Relaxed structures: CdZnO2

Films of CdZnO2 with (11-20) faces were cut to different thicknesses. Each has the bulk's composition, and bare surfaces. Indices refer to the conventional cell of the ordered crystal (R3m). The in-plane lattice was held at the bulk's, and all atoms relaxed.

CdZnO2 (R3m), relaxed in LDA (Quantum ESPRESSO):
{"group": "R3m", "cell": {"a": 3.311, "c": 16.851}, "sites": [["Cd", "3a", 0, 0, 0.4961], ["O", "3a", 0, 0, 0.3679], ["O", "3a", 0, 0, 0.8863], ["Zn", "3a", 0, 0, 0.9997]]}

The (11-20) surface of CdZnO2 (R3m), 5.0 Å film, relaxed in LDA (Quantum ESPRESSO):
12
Lattice="5.9332 0.0024 0 -1.8503 5.4287 0 0 0 16.3195" pbc="T T F"
O 3.188 2.081 6.379
Cd 2.857 0.065 6.56
O -0.846 4.62 6.621
Zn 4.809 2.813 6.799
O -0.003 1.927 8.16
Cd 2.027 2.675 8.16
O 2.309 4.795 8.16
Zn -1.798 5.39 8.16
Zn 4.809 2.813 9.52
O -0.846 4.62 9.699
Cd 2.857 0.065 9.76
O 3.188 2.081 9.94

The (11-20) surface of CdZnO2 (R3m), 6.6 Å film, relaxed in LDA (Quantum ESPRESSO):
16
Lattice="5.9332 0.0024 0 -1.8503 5.4287 0 0 0 17.9793" pbc="T T F"
O 3.205 2.107 6.289
Cd 2.813 0.121 6.603
O -0.836 4.583 6.717
Zn 4.808 2.766 6.886
Cd 2.012 2.72 8.009
O 0.013 1.917 8.171
O 2.257 4.84 8.194
Zn -1.832 5.382 8.151
O 3.183 2.125 9.786
Zn -0.907 2.668 9.829
O -0.913 4.631 9.808
Cd 2.937 0.006 9.97
Zn 5.733 0.052 11.093
O 0.089 1.869 11.262
Cd 1.888 2.835 11.376
O 2.28 4.822 11.69

The (11-20) surface of CdZnO2 (R3m), 8.3 Å film, relaxed in LDA (Quantum ESPRESSO):
20
Lattice="5.9332 0.0024 0 -1.8503 5.4287 0 0 0 19.6391" pbc="T T F"
O 3.211 2.126 6.292
Cd 2.797 0.137 6.521
O -0.834 4.595 6.736
Zn 4.809 2.781 6.908
Cd 2.017 2.706 8.035
O 2.261 4.832 8.081
O 0 1.929 8.223
Zn 4.096 5.386 8.194
O 3.151 2.111 9.82
Zn 5.003 2.682 9.82
O -0.954 4.654 9.82
Cd 1.092 5.383 9.82
O 0 1.929 11.416
Zn 4.096 5.386 11.445
Cd 2.017 2.706 11.604
O 2.261 4.832 11.558
Zn 4.809 2.781 12.731
O -0.834 4.595 12.903
Cd 2.797 0.137 13.118
O 3.211 2.126 13.347

The (11-20) surface of CdZnO2 (R3m), 10.0 Å film, relaxed in LDA (Quantum ESPRESSO):
24
Lattice="5.9332 0.0024 0 -1.8503 5.4287 0 0 0 21.2988" pbc="T T F"
O 3.221 2.138 6.241
Cd 2.802 0.16 6.539
O -0.805 4.587 6.808
Zn 4.799 2.771 6.926
Cd 1.986 2.73 7.954
O 2.265 4.842 8.098
O -0.003 1.929 8.236
Zn -1.834 5.387 8.236
O 3.15 2.104 9.707
Cd 1.092 5.382 9.844
Zn 4.99 2.682 9.854
O -0.961 4.659 9.88
O -0.036 1.945 11.419
Zn 4.065 5.396 11.444
Cd 2.017 2.668 11.455
O 2.225 4.819 11.592
Zn -0.909 2.673 13.063
O -0.928 4.644 13.063
O 3.19 2.128 13.201
Cd 2.911 0.015 13.345
Zn 5.725 0.057 14.373
O 0.12 1.872 14.491
Cd 1.877 2.875 14.76
O 2.296 4.852 15.058
